Relaxed structures: GaAl5Sb6

Shear strain was applied to GaAl5Sb6 between [010] and [100]. The strain is the decrease of the right angle between them, in hundredths of a radian. Indices refer to the conventional cell of the ordered crystal (Pm). On the cubic axes of the simpler crystal in which Al and Ga aren't told apart, [010] is of the type <110> and [100] is of the type <211>. Only the atoms relaxed in the strained cells.

GaAl5Sb6 (Pm), +1.12% shear strain between [010] and [100], relaxed in PBEsol (VASP):
12
Lattice="0.0422 7.5402 0.0004 4.36 0.0244 0 -0.0001 -0.0107 -10.6613" pbc="T T T"
Sb 0.017 2.493 -9.776
Sb 2.22 6.294 -9.782
Al 4.37 2.527 -7.107
Al 2.211 6.293 -7.114
Sb 2.191 1.262 -6.212
Sb 0.033 5.023 -6.226
Al 4.384 5.051 -3.554
Al 2.182 1.263 -3.542
Sb 0.004 -0.003 -2.651
Sb 2.206 3.781 -2.668
Al 2.196 3.781 -0.002
Ga 4.399 7.564 0.001

GaAl5Sb6 (Pm), +2.25% shear strain between [010] and [100], relaxed in PBEsol (VASP):
12
Lattice="0.0848 7.5402 0.0004 4.36 0.0491 0 -0.0001 -0.0107 -10.6613" pbc="T T T"
Sb 0.035 2.493 -9.776
Sb 2.261 6.307 -9.782
Al 4.379 2.552 -7.107
Al 2.242 6.306 -7.114
Sb 2.203 1.274 -6.212
Sb 0.066 5.023 -6.226
Al 4.408 5.075 -3.555
Al 2.184 1.276 -3.542
Sb 0.008 -0.003 -2.651
Sb 2.231 3.793 -2.668
Al 2.212 3.793 -0.002
Ga 4.439 7.588 0.001

GaAl5Sb6 (Pm), +3.38% shear strain between [010] and [100], relaxed in PBEsol (VASP):
12
Lattice="0.1274 7.5402 0.0004 4.36 0.0737 0 -0.0002 -0.0107 -10.6613" pbc="T T T"
Sb 0.052 2.493 -9.776
Sb 2.302 6.319 -9.782
Al 4.389 2.577 -7.107
Al 2.273 6.318 -7.114
Sb 2.214 1.286 -6.212
Sb 0.099 5.023 -6.226
Al 4.432 5.1 -3.555
Al 2.187 1.288 -3.542
Sb 2.257 3.805 -2.668
Sb 0.139 7.537 -2.65
Ga 4.352 0.073 0.001
Al 2.228 3.805 -0.002
